Relaxed structures: LiCuH2

The crystal structure of LiCuH2 was changed from P4/mmm to I-42d, C2/m, R-3m or P63/mmc. The composition was held, and the atoms and the lattice relaxed within each structure's symmetry.

LiCuH2 (R-3m), started as R-3m, relaxed in PBE (Quantum ESPRESSO):
{"group": "R-3m", "cell": {"a": 2.933, "c": 14.383}, "sites": [["Cu", "3a", 0, 0, 0], ["H", "6c", 0, 0, 0.1068], ["Li", "3b", 0, 0, 0.5]]}
